Relaxed structures: Nb3Rh

Films of Nb3Rh with (110) faces were cut to different thicknesses. Each has the bulk's composition, and bare surfaces. The in-plane lattice was held at the bulk's, and all atoms relaxed.

Nb3Rh (Fm-3m), relaxed in r2SCAN:
{"group": "Fm-3m", "cell": {"a": 6.442}, "sites": [["Nb", "4a", 0, 0, 0], ["Nb", "8c", 0.25, 0.25, 0.25], ["Rh", "4b", 0, 0, 0.5]]}

Nb3Rh (Fm-3m), relaxed in PBEsol:
{"group": "Fm-3m", "cell": {"a": 6.393}, "sites": [["Nb", "4a", 0, 0, 0], ["Nb", "8c", 0.25, 0.25, 0.25], ["Rh", "4b", 0, 0, 0.5]]}

Nb3Rh (Fm-3m), relaxed in r2SCAN+SOC:
{"group": "Fm-3m", "cell": {"a": 6.443}, "sites": [["Nb", "4a", 0, 0, 0], ["Nb", "8c", 0.25, 0.25, 0.25], ["Rh", "4b", 0, 0, 0.5]]}

The (110) surface of Nb3Rh (Fm-3m), 4.5 Å film, relaxed in r2SCAN:
8
Lattice="4.5554 0 0 0 6.4423 0 0 0 15.2607" pbc="T T F"
Nb 2.278 3.221 6.529
Rh 2.278 0 6.64
Nb 0 1.557 6.6
Nb 0 4.885 6.6
Rh 0 3.221 8.621
Nb 0 0 8.732
Nb 2.278 1.664 8.661
Nb 2.278 4.778 8.661

The (110) surface of Nb3Rh (Fm-3m), 4.5 Å film, relaxed in PBEsol:
8
Lattice="4.5208 0 0 0 6.3934 0 0 0 15.2607" pbc="T T F"
Nb 2.26 3.197 6.533
Rh 2.26 0 6.636
Nb 0 1.549 6.605
Nb 0 4.845 6.605
Rh 0 3.197 8.625
Nb 0 0 8.728
Nb 2.26 1.648 8.655
Nb 2.26 4.745 8.655

The (110) surface of Nb3Rh (Fm-3m), 4.5 Å film, relaxed in r2SCAN+SOC:
8
Lattice="4.5558 0 0 0 6.4429 0 0 0 15.2607" pbc="T T F"
Nb 2.278 3.221 6.528
Rh 2.278 0 6.64
Nb 0 1.557 6.6
Nb 0 4.886 6.6
Rh 0 3.221 8.62
Nb 0 0 8.733
Nb 2.278 1.665 8.661
Nb 2.278 4.778 8.661

The (110) surface of Nb3Rh (Fm-3m), 6.8 Å film, relaxed in r2SCAN:
12
Lattice="4.5554 0 0 0 6.4423 0 0 0 17.5214" pbc="T T F"
Nb 2.278 3.221 6.48
Rh 2.278 0 6.644
Nb 0 1.608 6.556
Nb 0 4.834 6.556
Nb 0 0 8.761
Nb 2.278 1.642 8.761
Rh 0 3.221 8.761
Nb 2.278 4.8 8.761
Rh 2.278 0 10.877
Nb 0 1.608 10.965
Nb 2.278 3.221 11.041
Nb 0 4.834 10.965

The (110) surface of Nb3Rh (Fm-3m), 6.8 Å film, relaxed in PBEsol:
12
Lattice="4.5208 0 0 0 6.3934 0 0 0 17.5214" pbc="T T F"
Nb 2.26 3.197 6.501
Nb 0 1.595 6.571
Nb 0 4.798 6.571
Rh 2.26 0 6.651
Nb 0 0 8.761
Nb 2.26 1.633 8.761
Rh 0 3.197 8.761
Nb 2.26 4.76 8.761
Rh 2.26 0 10.87
Nb 0 1.595 10.951
Nb 2.26 3.197 11.02
Nb 0 4.798 10.951

The (110) surface of Nb3Rh (Fm-3m), 6.8 Å film, relaxed in r2SCAN+SOC:
12
Lattice="4.5558 0 0 0 6.4429 0 0 0 17.5214" pbc="T T F"
Nb 2.278 3.221 6.479
Rh 2.278 0 6.645
Nb 0 1.608 6.555
Nb 0 4.835 6.555
Nb 0 0 8.761
Nb 2.278 1.642 8.761
Rh 0 3.221 8.761
Nb 2.278 4.801 8.761
Rh 2.278 0 10.877
Nb 0 1.608 10.966
Nb 2.278 3.221 11.042
Nb 0 4.835 10.966

The (110) surface of Nb3Rh (Fm-3m), 9.0 Å film, relaxed in r2SCAN:
16
Lattice="4.5554 0 0 0 6.4423 0 0 0 19.7821" pbc="T T F"
Nb 2.278 3.221 6.486
Rh 2.278 0 6.611
Nb 0 1.609 6.563
Nb 0 4.833 6.563
Nb 2.278 1.625 8.716
Nb 2.278 4.818 8.716
Nb 0 0 8.759
Rh 0 3.221 8.76
Rh 2.278 0 11.022
Nb 2.278 3.221 11.023
Nb 0 1.597 11.066
Nb 0 4.846 11.066
Nb 2.278 1.612 13.219
Rh 0 3.221 13.171
Nb 2.278 4.83 13.219
Nb 0 0 13.296

The (110) surface of Nb3Rh (Fm-3m), 9.0 Å film, relaxed in PBEsol:
16
Lattice="4.5208 0 0 0 6.3934 0 0 0 19.7821" pbc="T T F"
Nb 2.26 3.197 6.515
Rh 2.26 0 6.628
Nb 0 1.597 6.586
Nb 0 4.797 6.586
Nb 2.26 1.614 8.727
Nb 2.26 4.78 8.727
Nb 0 0 8.766
Rh 0 3.197 8.771
Rh 2.26 0 11.011
Nb 2.26 3.197 11.016
Nb 0 1.583 11.055
Nb 0 4.81 11.055
Nb 2.26 1.6 13.196
Rh 0 3.197 13.154
Nb 2.26 4.793 13.196
Nb 0 0 13.267

The (110) surface of Nb3Rh (Fm-3m), 9.0 Å film, relaxed in r2SCAN+SOC:
16
Lattice="4.5558 0 0 0 6.4429 0 0 0 19.7821" pbc="T T F"
Nb 2.278 3.221 6.485
Rh 2.278 0 6.612
Nb 0 1.609 6.562
Nb 0 4.834 6.562
Nb 2.278 1.625 8.716
Nb 2.278 4.818 8.716
Nb 0 0 8.759
Rh 0 3.221 8.759
Rh 2.278 0 11.023
Nb 2.278 3.221 11.023
Nb 0 1.597 11.066
Nb 0 4.846 11.066
Nb 2.278 1.612 13.22
Rh 0 3.221 13.17
Nb 2.278 4.83 13.22
Nb 0 0 13.297
